Pd4PtNi5 (C2/m)

Pd4PtNi5 was derived from Fe4PtNi5 (C2/m) by replacing Fe by Pd.

Method
We optimised the atoms and lattice with plane-wave PBEsol in VASP, keeping the symmetry. We then ran r2SCAN (VASP) on the result. For comparison we relaxed it with the machine-learned potential SevenNet-0.

Computing times, on virtual CPUs of a shared Intel Xeon server
Method | k-points | One run
PBEsol (VASP) | 9×7×9 | 4.5 min on 16 CPUs
r2SCAN (VASP) | 9×7×9 | 82 min on 16 CPUs
SevenNet-0 | n/a | under 1 s on 1 CPU
One run is the wall time to compute the 10-atom cell from scratch, at fixed geometry with those k-points, plus any analysis of its bands, orbitals and charges, which differs between methods.

The density of states is a broadened average over interpolated bands, and can be 20% or more from the value at the Fermi level itself. The spins were started parallel, and another order may lie lower.

Structure
The crystal is monoclinic (C2/m). Its primitive cell in POSCAR format:
Pd4PtNi5
1.0
0 3.7501 0
-1.0482 0 5.0828
6.6495 -1.875 -0.026
Pd Ni Pt
4 5 1
Direct
0.2046 0.6151 0.4092
0.7954 0.3849 0.5908
0.398 0.1729 0.796
0.602 0.8271 0.204
0 0 0
0.1951 0.1104 0.3902
0.8049 0.8896 0.6098
0.4022 0.692 0.8044
0.5978 0.308 0.1956
0 0.5 0

Properties
Property | PBEsol | SevenNet-0 | r2SCAN
Formation energy (eV/atom) | 0.018 | 0.031 | n/a
Spin moment per atom (μB) | 0.53 | n/a | 0.58
Volume per atom (Å³) | 12.66 | 13.30 | n/a
Bulk modulus (GPa) | n/a | 197 | n/a
Density of states at E_F (states/eV per atom) | 1.56 | n/a | 0.98

It has no band gap in PBEsol, and the states at the Fermi level are mainly Ni d and Pd d.

Stability
At 0 K, SevenNet-0 finds no imaginary vibration in a supercell of 80 atoms.